Eu2BN2I (P21/m)

The starting structure is Materials Project mp-1192731.

VASP relaxed the atoms and the lattice in PBE+U, with PBE PAW potentials (B, N, I, Eu), a 520 eV cutoff, Gaussian smearing of 0.05 eV, U = 6 eV on Eu f and 2×6×2 k-points along the computed cell's own vectors. The spins are collinear and spin–orbit coupling is left out, so no moment has an orbital part. An atom's moment is the part within a sphere round it, so the atoms' moments needn't add up to the cell's. In a test, a search of spin orders like the one below ended with antiparallel spins for three in four known antiferromagnets, and with parallel ones for seven in eight ferromagnets.

Computing times, on virtual CPUs of a shared server
Method | k-points | Work | Runs | Total CPU time
PBE+U (VASP) | 2×6×2 | 1 cell of 24 atoms, relaxed | 5 | 25 h
A total includes any relaxation, mostly from another method's geometry, and further runs for band edges, spin states, other properties or references, whose cells and meshes can differ.

The PBE+U formation energy is against the pure elements, each relaxed by the same method. It includes the fitted corrections of Wang et al. (2021) that the Materials Project uses: −0.361 eV for each N and −0.379 eV for each I. In a test on known compounds, such values lay typically 0.05 eV per atom from measured enthalpies, and over 0.18 in one case of ten. It doesn't show whether the crystal is stable against other compounds.

The crystal is monoclinic (P21/m). Its 24-atom cell in JSON:
{"lattice_angstrom": [[10.3863, 0.0, 0.0361], [0.0, 4.1777, 0.0], [-0.4498, 0.0, 13.3106]], "species": ["B", "B", "B", "B", "N", "N", "N", "N", "N", "N", "N", "N", "I", "I", "I", "I", "Eu", "Eu", "Eu", "Eu", "Eu", "Eu", "Eu", "Eu"], "fractional": [[0.1622, 0.75, 0.1475], [0.8378, 0.25, 0.8525], [0.5821, 0.75, 0.6032], [0.4179, 0.25, 0.3968], [0.4765, 0.75, 0.6597], [0.5235, 0.25, 0.3403], [0.6937, 0.75, 0.5538], [0.3063, 0.25, 0.4462], [0.0542, 0.75, 0.0892], [0.9458, 0.25, 0.9108], [0.27, 0.75, 0.2071], [0.73, 0.25, 0.7929], [0.0776, 0.75, 0.6419], [0.9224, 0.25, 0.3581], [0.6529, 0.75, 0.0965], [0.3471, 0.25, 0.9035], [0.0763, 0.75, 0.9036], [0.9237, 0.25, 0.0964], [0.6522, 0.75, 0.3691], [0.3478, 0.25, 0.6309], [0.1949, 0.75, 0.3838], [0.8051, 0.25, 0.6162], [0.602, 0.75, 0.8248], [0.398, 0.25, 0.1752]]}

Spin moments in μB, in the same order of atoms:
PBE+U: −0.01 −0.01 −0.01 −0.01 −0.04 −0.04 −0.04 −0.04 −0.04 −0.04 −0.04 −0.04 −0.02 −0.02 −0.02 −0.02 6.73 6.73 6.73 6.73 6.73 6.73 6.73 6.73

Property | Method and value
Net spin moment of the 24-atom cell | PBE+U gives 56.00 μB
Formation energy | PBE+U gives −1.477 eV/atom
Volume | PBE+U gives 24.07 Å³ per atom

In PBE+U the state given has parallel spins, and a gap at the computed k-points. Its spins started with sizes of 7 μB on Eu. The crystal was first relaxed from a start with parallel spins, and two other patterns of signs were then tried at that geometry. The first state is the one given. The nearest other had antiparallel spins that don't cancel, with a net moment of 28.00 μB for this cell, and lay within 1 meV per atom of Eu of it, above or below. So small a difference leaves the true order open. The relaxation kept the symmetry of the atoms and their starting spins. Any distortions of under 0.02 Å were then averaged out.